Relaxed structures: TaWSi4

Films of TaWSi4 with (100) faces were cut to different thicknesses. Each has the bulk's composition, and bare surfaces. Indices refer to the conventional cell of the ordered crystal (C2/m). On the tetragonal axes of the simpler crystal in which Ta and W aren't told apart, (100) is of the type {001}. The in-plane lattice was held at the bulk's, and all atoms relaxed.

The (100) surface of TaWSi4 (C2/m), 4.0 Å film, relaxed in PBE (GPAW):
6
Lattice="6.5249 0 0 0 3.2599 0 0 0 15.6716" pbc="T T F"
Si 0.091 0 6.582
Si 3.16 0 6.582
W 1.625 1.63 7.836
Ta 4.888 1.63 7.836
Si 0.091 0 9.09
Si 3.16 0 9.09

The (100) surface of TaWSi4 (C2/m), 8.0 Å film, relaxed in PBE (GPAW):
12
Lattice="6.5249 0 0 0 3.2599 0 0 0 19.6834" pbc="T T F"
Si 0.131 0 6.642
Si 3.108 0 6.619
Ta 4.888 1.63 7.775
W 1.62 1.63 7.931
Si 3.253 0 9.181
Si 6.512 0 9.214
Si 1.622 1.63 10.503
Si 4.889 1.63 10.47
W 3.256 0 11.752
Ta 6.512 0 11.908
Si 4.745 1.63 13.041
Si 1.768 1.63 13.065

The (100) surface of TaWSi4 (C2/m), 12.0 Å film, relaxed in PBE (GPAW):
18
Lattice="6.5249 0 0 0 3.2599 0 0 0 23.6952" pbc="T T F"
Si 0.145 0 6.641
Si 3.092 0 6.614
Ta 4.874 1.63 7.757
W 1.631 1.63 7.942
Si 3.258 0 9.189
Si 6.51 0 9.184
Si 1.648 1.63 10.529
Si 4.857 1.63 10.493
W 3.251 0 11.848
Ta 6.513 0 11.848
Si 1.644 1.63 13.203
Si 4.853 1.63 13.166
Si 3.243 0 14.507
Si 6.516 0 14.512
W 4.87 1.63 15.754
Ta 1.627 1.63 15.939
Si 3.41 0 17.081
Si 6.356 0 17.055

The (100) surface of TaWSi4 (C2/m), 16.0 Å film, relaxed in PBE (GPAW):
24
Lattice="6.5249 0 0 0 3.2599 0 0 0 27.707" pbc="T T F"
Si 0.148 0 6.633
Si 3.088 0 6.603
Ta 4.875 1.63 7.753
W 1.633 1.63 7.937
Si 3.258 0 9.188
Si 6.512 0 9.183
Si 1.65 1.63 10.529
Si 4.862 1.63 10.488
W 3.26 0 11.844
Ta 6.504 0 11.843
Si 1.649 1.63 13.178
Si 4.858 1.63 13.181
Si 3.268 0 14.526
Si 6.477 0 14.529
Ta 1.622 1.63 15.864
W 4.867 1.63 15.863
Si 3.264 0 17.219
Si 6.476 0 17.178
Si 1.615 1.63 18.524
Si 4.868 1.63 18.519
W 6.493 0 19.77
Ta 3.252 0 19.954
Si 1.453 1.63 21.074
Si 5.039 1.63 21.104
